Relaxed structures: CaGaAl2As

Films of CaGaAl2As with (11-20) faces were cut to different thicknesses. Each has the bulk's composition, and bare surfaces. Indices refer to the conventional cell of the ordered crystal (P3m1). The in-plane lattice was held at the bulk's, and all atoms relaxed.

The (11-20) surface of CaGaAl2As (P3m1), 4.2 Å film, relaxed in PBE (GPAW):
10
Lattice="7.2396 0 0 0 7.3258 0 0 0 15.1148" pbc="T T F"
Ga 5.361 6.061 6.043
As 1.868 3.64 6.555
Al 2.832 5.958 6.6
Ca 7.167 1.341 6.814
Al 4.491 3.756 6.961
Al 4.491 0.093 8.153
Ca 7.167 5.004 8.301
Al 2.832 2.296 8.514
As 1.868 7.303 8.559
Ga 5.361 2.398 9.071

The (11-20) surface of CaGaAl2As (P3m1), 6.3 Å film, relaxed in PBE (GPAW):
15
Lattice="7.2396 0 0 0 7.3258 0 0 0 17.2295" pbc="T T F"
Ga 5.324 6.285 6.075
Al 2.699 6.137 6.393
Ca 0.135 1.241 6.494
As 1.972 3.621 6.477
Al 4.437 3.992 7.023
Ga 5.345 2.066 8.615
Al 2.664 2.42 8.615
Ca 0.034 4.748 8.615
Al 4.471 6.835 8.615
As 1.79 7.311 8.615
Al 4.437 3.992 10.206
Ca 0.135 1.241 10.735
As 1.972 3.621 10.752
Al 2.699 6.137 10.837
Ga 5.324 6.285 11.154

The (11-20) surface of CaGaAl2As (P3m1), 8.5 Å film, relaxed in PBE (GPAW):
20
Lattice="7.2396 0 0 0 7.3258 0 0 0 19.3443" pbc="T T F"
Ga 5.312 6.205 6.068
As 1.936 3.63 6.537
Ca 0.011 1.256 6.639
Al 2.785 6.078 6.564
Al 4.451 3.883 6.796
Ca 7.165 4.837 8.492
Al 4.6 7.199 8.506
Al 2.783 2.423 8.633
Ga 5.362 2.341 8.65
As 1.793 7.324 8.667
As 1.793 3.661 10.677
Ga 5.362 6.004 10.694
Al 2.783 6.086 10.711
Al 4.6 3.536 10.838
Ca 7.165 1.174 10.853
Al 4.451 0.22 12.548
Ca 0.011 4.919 12.705
Al 2.785 2.415 12.78
As 1.936 7.293 12.807
Ga 5.312 2.543 13.276
